Crystal record: LuTaSe4 (P-4m2)

LuTaSe4 was modelled from YTaO4 (P-4m2; itself made from HfO2 by substitution) by replacing Y by Lu, then replacing O by Se.

VASP relaxed the cell in PBEsol, with PBE PAW potentials (Se, Lu_3, Ta_pv), a 520 eV cutoff, Gaussian smearing of 0.1 eV. That geometry also served for rSCAN (GPAW). A copy was also relaxed with the machine-learned potential SevenNet-0 and revPBE (GPAW).

Computing times, on virtual CPUs of a shared server
Method | k-points | One run
PBEsol (VASP) | 9×9×6 | not given
revPBE (GPAW) | 9×9×6 | 2.7 min on 4 CPUs
rSCAN (GPAW) | 9×9×6 | 3.5 min on 8 CPUs
SevenNet-0 | n/a | under 1 s on 1 CPU
One run is the wall time to compute the 6-atom cell from scratch, at fixed geometry with those k-points, plus any analysis of its bands, orbitals and charges, which differs between methods.

A machine-learned potential finds that this structure, once disturbed, distorts and gains at least 194 meV per atom. The density of states is a broadened average over interpolated bands, and can be 20% or more from the value at the Fermi level itself. The orbitals' densities at the program's own Fermi level add up to more than the PBEsol density of states. Two such values in three are over 10% too low, and some by half.

The crystal is tetragonal (P-4m2). Its primitive cell in extended XYZ format, in Å:
6
Lattice="4.5299 0 0 0 4.5299 0 0 0 6.7468" pbc="T T T"
Se 0 2.265 4.61
Se 2.265 0 5.234
Se 2.265 0 2.136
Se 0 2.265 1.513
Lu 0 0 0
Ta 2.265 2.265 3.373

Property | Method and value
Formation energy (eV/atom) | PBEsol gives −0.861, SevenNet-0 gives −0.976, revPBE gives −0.771
Volume per atom (Å³) | PBEsol gives 23.07, SevenNet-0 gives 23.31, revPBE gives 24.70
Bulk modulus (GPa) | SevenNet-0 gives 77
Density of states at E_F (states/eV per atom) | PBEsol gives 0.16, rSCAN gives 0.09, revPBE gives 0.13
Highest phonon at Γ (cm⁻¹) | SevenNet-0 gives 225

It has no band gap in PBEsol, and the states at the Fermi level are mainly Ta d and Se p.

At 0 K, local-orbital PBE in the program CP2K finds it unstable, with imaginary vibration at the zone centre (down to 78i cm⁻¹).